Relaxed structures: Ga2Te5

Shear strain was applied to Ga2Te5 between [001] and [110]. The strain is the decrease of the right angle between them, in hundredths of a radian. Only the atoms relaxed in the strained cells.

Ga2Te5 (I4/m), +1.2% shear strain between [001] and [110], relaxed in r2SCAN (our DFT code):
{"group": "P-1", "cell": {"a": 6.686, "b": 6.721, "c": 6.721, "alpha": 118.04, "beta": 105.13, "gamma": 105.13}, "sites": [["Ga", "2i", 0.499, 0.2498, 0.7492], ["Te", "1a", 0, 0, 0], ["Te", "2i", 0.1515, 0.8251, 0.3305], ["Te", "2i", 0.4945, 0.6722, 0.8236]]}

Ga2Te5 (I4/m), +1.2% shear strain between [001] and [110], relaxed in PBEsol (our DFT code):
{"group": "P-1", "cell": {"a": 6.492, "b": 6.526, "c": 6.526, "alpha": 117.09, "beta": 105.57, "gamma": 105.57}, "sites": [["Ga", "2i", 0.4987, 0.2497, 0.7491], ["Te", "1a", 0, 0, 0], ["Te", "2i", 0.1361, 0.8082, 0.3317], ["Te", "2i", 0.4764, 0.671, 0.8071]]}

Ga2Te5 (I4/m), +1.2% shear strain between [001] and [110], relaxed in LDA (CP2K):
{"group": "P-1", "cell": {"a": 6.476, "b": 6.511, "c": 6.511, "alpha": 117.04, "beta": 105.59, "gamma": 105.59}, "sites": [["Ga", "2i", 0.4984, 0.2494, 0.749], ["Te", "1a", 0, 0, 0], ["Te", "2i", 0.1381, 0.8075, 0.334], ["Te", "2i", 0.4735, 0.6684, 0.8065]]}

Ga2Te5 (I4/m), +2.4% shear strain between [001] and [110], relaxed in r2SCAN (our DFT code):
{"group": "P-1", "cell": {"a": 6.65, "b": 6.721, "c": 6.721, "alpha": 118.04, "beta": 104.9, "gamma": 104.9}, "sites": [["Ga", "2i", 0.4978, 0.2494, 0.7485], ["Te", "1a", 0, 0, 0], ["Te", "2i", 0.1515, 0.827, 0.3324], ["Te", "2i", 0.4946, 0.6725, 0.824]]}

Ga2Te5 (I4/m), +2.4% shear strain between [001] and [110], relaxed in PBEsol (our DFT code):
{"group": "P-1", "cell": {"a": 6.457, "b": 6.527, "c": 6.527, "alpha": 117.09, "beta": 105.33, "gamma": 105.33}, "sites": [["Ga", "2i", 0.4974, 0.2494, 0.7482], ["Te", "1a", 0, 0, 0], ["Te", "2i", 0.1362, 0.8101, 0.3336], ["Te", "2i", 0.4764, 0.6719, 0.808]]}

Ga2Te5 (I4/m), +2.4% shear strain between [001] and [110], relaxed in LDA (CP2K):
{"group": "P-1", "cell": {"a": 6.441, "b": 6.511, "c": 6.511, "alpha": 117.04, "beta": 105.36, "gamma": 105.36}, "sites": [["Ga", "2i", 0.4973, 0.2494, 0.7481], ["Te", "1a", 0, 0, 0], ["Te", "2i", 0.1382, 0.8095, 0.3359], ["Te", "2i", 0.4735, 0.6695, 0.8075]]}

Ga2Te5 (I4/m), +3.6% shear strain between [001] and [110], relaxed in r2SCAN (our DFT code):
{"group": "P-1", "cell": {"a": 6.615, "b": 6.722, "c": 6.722, "alpha": 118.04, "beta": 104.66, "gamma": 104.66}, "sites": [["Ga", "2i", 0.4969, 0.2494, 0.7479], ["Te", "1a", 0, 0, 0], ["Te", "2i", 0.1516, 0.8292, 0.3345], ["Te", "2i", 0.4946, 0.6732, 0.8246]]}

Ga2Te5 (I4/m), +3.6% shear strain between [001] and [110], relaxed in PBEsol (our DFT code):
{"group": "P-1", "cell": {"a": 6.422, "b": 6.527, "c": 6.527, "alpha": 117.09, "beta": 105.1, "gamma": 105.1}, "sites": [["Ga", "2i", 0.4961, 0.2491, 0.7475], ["Te", "1a", 0, 0, 0], ["Te", "2i", 0.1363, 0.8121, 0.3355], ["Te", "2i", 0.4765, 0.6726, 0.8087]]}

Ga2Te5 (I4/m), +3.6% shear strain between [001] and [110], relaxed in LDA (CP2K):
{"group": "P-1", "cell": {"a": 6.407, "b": 6.511, "c": 6.511, "alpha": 117.03, "beta": 105.12, "gamma": 105.12}, "sites": [["Ga", "2i", 0.4959, 0.2491, 0.7473], ["Te", "1a", 0, 0, 0], ["Te", "2i", 0.1383, 0.8113, 0.3377], ["Te", "2i", 0.4735, 0.6703, 0.8083]]}
